Monoclinic TaPt2S3TeSe2 from first principles

This crystal was modelled from TaPt2S3Se3 (Cm; itself made from PtSe2 by substitution) by replacing 33.3% of the Se by Te in an ordered pattern.

We optimised the atoms and lattice with plane-wave r2SCAN+D3(BJ) in our DFT code, keeping the symmetry. We then ran the hybrid HISS (our DFT code) on the result. For comparison we relaxed it with the hybrid HSE06+D3(BJ) (our DFT code) and rVV10 (our DFT code).

Computing times, on virtual CPUs of a shared AMD EPYC server
Method | k-points | One run
r2SCAN+D3(BJ) (our DFT code) | 9×9×4 | 4.4 min on 1 CPU
rVV10 (our DFT code) | 9×9×4 | 2.6 min on 1 CPU
r2SCAN+D3(BJ)+SOC (our DFT code) | 9×9×4 | 2.8 min on 4 CPUs
mBEEF (VASP) | 9×9×4 | not given
HISS (our DFT code) | 9×9×4 | 2.3 min on 12 CPUs
HSE06+D3(BJ) (our DFT code) | 9×9×4 | 2.2 min on 8 CPUs
One run is the wall time to compute the 9-atom cell from scratch, at fixed geometry with those k-points, plus any analysis of its bands, orbitals and charges, which differs between methods.

The formation energy's elemental references include the S8 molecule. HSE06+D3(BJ) (our DFT code): In tests on layered crystals, this functional made a layer's own lattice about 1% too small, and put the layers about 3% too close. HSE06+D3(BJ) tends to make a metal's bands too wide and its moments too large, so a GGA is often nearer to measurement. HISS tends to make a metal's bands too wide and its moments too large, so a GGA is often nearer to measurement. HISS is a doubly range-separated hybrid on PBE, with exact exchange only at middle range. The density of states is a broadened average over interpolated bands, and can be 20% or more from the value at the Fermi level itself.

The crystal is monoclinic (Cm). Its primitive cell in extended XYZ format, in Å:
9
Lattice="6.6321 -1.7829 -0.1818 6.6321 1.7829 -0.1818 -2.2055 0 8.245" pbc="T T T"
S 7.629 0 5.154
S 3.22 0 2.807
S 2.877 0 7.598
Te 11.451 0 5.25
Se -0.301 0 2.505
Se 8.335 0 0.179
Ta 8.192 0 2.892
Pt -2.19 0 8.214
Pt 2.818 0 5.174

Formation energy (eV/atom): r2SCAN+D3(BJ) gives −0.614, HSE06+D3(BJ) gives −0.614, rVV10 gives −0.525
Volume per atom (Å³): r2SCAN+D3(BJ) gives 21.51, HSE06+D3(BJ) gives 19.83, rVV10 gives 22.27
Bulk modulus (GPa): rVV10 gives 42
Density of states within 0.4 eV of E_F (states/eV per atom): r2SCAN+D3(BJ) gives 0.35, HSE06+D3(BJ) gives 0.27, rVV10 gives 0.41, HISS gives 0.27
Shear modulus (GPa): rVV10 gives 22

It has no band gap in r2SCAN+D3(BJ). It has none in HISS or HSE06+D3(BJ) either.

At 0 K, r2SCAN+D3(BJ) finds no imaginary vibration at the zone centre. Its r2SCAN+D3(BJ) energy of mixing from TaPt2S3Se3 and TaPt2S3Te3 in the Cm structure is −28 meV/atom.